Monoclinic LaMn5Al7 from first principles

The starting structure is that of TmFe5Al7 (Imm2), with Fe replaced by Mn, and Tm replaced by La.

VASP relaxed the atoms and the lattice in PBE, with PBE PAW potentials (Al, Mn_pv, La), a 520 eV cutoff, Gaussian smearing of 0.1 eV and 4×4×4 k-points along the computed cell's own vectors. The spins are collinear and spin–orbit coupling is left out, so no moment has an orbital part. An atom's moment is the part within a sphere round it, so the atoms' moments needn't add up to the cell's. In a test, such moments on V to Ni lay typically 0.2 to 0.4 μB from measured ordered moments. In a test, a search of spin orders like the one below ended with antiparallel spins for three in four known antiferromagnets, and with parallel ones for seven in eight ferromagnets.

Computing times, on virtual CPUs of a shared Intel Xeon server
Method | k-points | Work | Runs | Total CPU time
PBE (VASP) | 4×4×4 | 1 cell of 26 atoms, relaxed | 15 | 18 h
A total includes any relaxation, mostly from another method's geometry, and further runs for band edges, spin states, other properties or references, whose cells and meshes can differ.

The relaxed crystal lies within 0.1 Å of the higher symmetry Imm2. In a test of crystals so near a higher symmetry, about one in twenty had stopped over 1 meV per atom short of its minimum. The PBE formation energy is against the pure elements, each relaxed by the same method, and has no fitted corrections. In a test on known compounds, such values lay typically 0.05 eV per atom from measured enthalpies, and over 0.18 in one case of ten. It doesn't show whether the crystal is stable against other compounds.

The crystal is monoclinic (C2). Its 26-atom cell in POSCAR format:
LaMn5Al7
1.0
-2.5374 4.4378 -4.4584
2.5374 -4.4378 -4.4584
-7.6339 -4.4504 4.4584
Al Mn La
14 10 2
Direct
0.9084 0.1584 0.75
0.5989 0.8489 0.75
0.0669 0.8365 0.9212
0.4153 0.1457 0.5788
0.2701 0.2701 0
0.6143 0.2846 0.8895
0.8951 0.7249 0.6105
0.4084 0.1584 0.25
0.0989 0.8489 0.25
0.5669 0.8365 0.4212
0.9153 0.1457 0.0788
0.7701 0.2701 0.5
0.1143 0.2846 0.3895
0.3951 0.7249 0.1105
0.4956 0.9939 0.9948
0.2548 0.9939 0.7528
0.7411 0.502 0.7472
0.4991 0.5007 0.5052
0.7383 0.7383 0
0.9956 0.9939 0.4948
0.7548 0.9939 0.2528
0.2411 0.502 0.2472
0.9991 0.5007 0.0052
0.2383 0.7383 0.5
0.2512 0.5012 0.75
0.7512 0.5012 0.25

Spin moments in μB, in the same order of atoms:
PBE: 0.00 0.00 0.00 0.00 0.00 −0.01 0.01 0.00 0.00 0.00 0.00 0.00 0.01 −0.01 2.01 −2.00 2.00 −2.01 −2.62 −2.01 2.00 −2.00 2.01 2.62 0.00 0.00

Property | Method and value
Net spin moment of the 26-atom cell | PBE gives 0.00 μB
Formation energy | PBE gives −0.263 eV/atom
Volume | PBE gives 15.49 Å³ per atom

In PBE the state given has antiparallel spins that cancel, and no gap or one of under 0.1 eV. Its spins started with sizes of 4 μB on Mn. The cell was doubled to hold this order. The crystal was first relaxed from a start with parallel spins, and two other patterns of signs were then tried at that geometry. The lower lay 31 meV per atom of Mn below the first state, so it was relaxed in its turn and is the one given. The first had parallel spins, with a net moment of 17.76 μB for this cell. An order that wasn't tried may lie lower. The relaxation kept the symmetry of the atoms and their starting spins. Any distortions of under 0.02 Å were then averaged out. The crystal started in the space group Imm2 and ended in C2. That change may belong to this one state at 0 K, and need not be seen in a sample.